Crystal record: CaNiAg (Imma)

CaNiAg was modelled from CaRhAg (Imma) by replacing Rh by Ni.

How was it computed?
The geometry is from r2SCAN (500 eV cutoff) under symmetry constraints. Values from PBEsol follow a separate relaxation.

Computing times, on virtual CPUs of a shared AMD EPYC server
Method | k-points | One run
r2SCAN | 10×10×10 | 1.9 min on 1 CPU
PBEsol | 10×10×10 | 75 s on 1 CPU
r2SCAN+rVV10 | 10×10×10 | 86 s on 1 CPU
HSE06 | 8×8×8 | 76 s on 8 CPUs
PBEsol+DMFT (w2dynamics) | 8×8×8 | not given
One run is the wall time to compute the 6-atom cell from scratch, at fixed geometry with those k-points, plus any analysis of its bands, orbitals and charges, which differs between methods. DMFT's k-points and times are for primitive cells, which can have fewer atoms, and one run covers its bands and all the iterations of its loop.

The properties listed below are for a state with no moment on Ni. The plasma energy is the unscreened one, from the bands' slopes on the Fermi surface, which was sampled on a fine grid of its own, and not on the k-mesh. It is not the plasmon's energy, which is shifted by transitions between bands. Among metals that have been measured, Drude fits to optical data mostly come within 10% of such values for simple and noble metals. They are up to about 40% lower for transition metals and their compounds, and lower still for strongly correlated ones. The mean over directions is a root mean square. The resistivity is only the part that phonons cause in a perfect, ordered crystal, by the Boltzmann equation with harmonic phonons and no thermal expansion. In tests, half of 74 compounds measured 1.1 to 2 times r2SCAN's value, or 1.2 to 2.1 times PBEsol's, in part from their defects. A quarter measured more, carbides often several times as much, and a few about a third less than was computed. The mean over directions is the inverse of the mean conductivity, and is near a polycrystal's value.

What does the calculation predict?
Property | Method and value
Formation energy (eV/atom) | r2SCAN gives −0.109, PBEsol gives −0.163
Volume per atom (Å³) | r2SCAN gives 18.29, PBEsol gives 17.79
Resistivity from phonons at 300 K (mean over directions), in μΩ cm | r2SCAN gives 18.0, PBEsol gives 15.3
Drude plasma energy (mean over directions), in eV | r2SCAN gives 3.79, PBEsol gives 3.65

It has no band gap in r2SCAN. It has none in HSE06 either. Dynamical mean-field theory (PBEsol+DMFT in w2dynamics; U = 8.5 eV and J = 0.93 eV on Ni d) describes the paramagnet at 600 K. Such results depend on U and J. The paramagnet is a Fermi liquid. It has a mass enhancement of 1.3 and no large unscreened d moment.

What is known of its stability?
At 0 K, r2SCAN finds no imaginary vibration in a supercell of 48 atoms.

Where are the atoms?
The crystal is orthorhombic (Imma). Its primitive cell in fractional coordinates:
a, b, c = 5.346, 5.346, 5.346 Å; α, β, γ = 120.5°, 117.17°, 92.05°
Ca 0.3643 0.6143 0.75
Ca 0.6357 0.3857 0.25
Ni 0 0.5 0
Ni 0 0 0.5
Ag 0.5 0 0.5
Ag 0 0 0